Relaxed structures: Sr2PbHf3O9

Shear strain was applied to Sr2PbHf3O9 between [100] and [001]. The strain is the decrease of the right angle between them, in hundredths of a radian. Only the atoms relaxed in the strained cells.

Sr2PbHf3O9 (P4/mmm), +1.2% shear strain between [100] and [001], relaxed in PBE (VASP):
{"group": "P2/m", "cell": {"a": 4.143, "b": 4.142, "c": 12.432, "beta": 90.69}, "sites": [["Hf", "1a", 0, 0, 0], ["Hf", "2m", 0.0011, 0, 0.3325], ["O", "1b", 0, 0.5, 0], ["O", "1c", 0, 0, 0.5], ["O", "1d", 0.5, 0, 0], ["O", "2m", 0.0001, 0, 0.1664], ["O", "2m", 0.4991, 0, 0.6707], ["O", "2n", 0.0011, 0.5, 0.3293], ["Pb", "1h", 0.5, 0.5, 0.5], ["Sr", "2n", 0.4993, 0.5, 0.8338]]}

Sr2PbHf3O9 (P4/mmm), +2.4% shear strain between [100] and [001], relaxed in PBE (VASP):
{"group": "P2/m", "cell": {"a": 4.143, "b": 4.142, "c": 12.432, "beta": 91.38}, "sites": [["Hf", "1a", 0, 0, 0], ["Hf", "2m", 0.0024, 0, 0.3325], ["O", "1b", 0, 0.5, 0], ["O", "1c", 0, 0, 0.5], ["O", "1d", 0.5, 0, 0], ["O", "2m", 0.0003, 0, 0.1664], ["O", "2m", 0.498, 0, 0.6707], ["O", "2n", 0.0026, 0.5, 0.3294], ["Pb", "1h", 0.5, 0.5, 0.5], ["Sr", "2n", 0.4988, 0.5, 0.8338]]}

Sr2PbHf3O9 (P4/mmm), +3.6% shear strain between [100] and [001], relaxed in PBE (VASP):
{"group": "P2/m", "cell": {"a": 4.143, "b": 4.142, "c": 12.433, "beta": 92.06}, "sites": [["Hf", "1a", 0, 0, 0], ["Hf", "2m", 0.0035, 0, 0.3325], ["O", "1b", 0, 0.5, 0], ["O", "1c", 0, 0, 0.5], ["O", "1d", 0.5, 0, 0], ["O", "2m", 0.0003, 0, 0.1664], ["O", "2m", 0.497, 0, 0.6708], ["O", "2n", 0.0036, 0.5, 0.3294], ["Pb", "1h", 0.5, 0.5, 0.5], ["Sr", "2n", 0.498, 0.5, 0.8338]]}
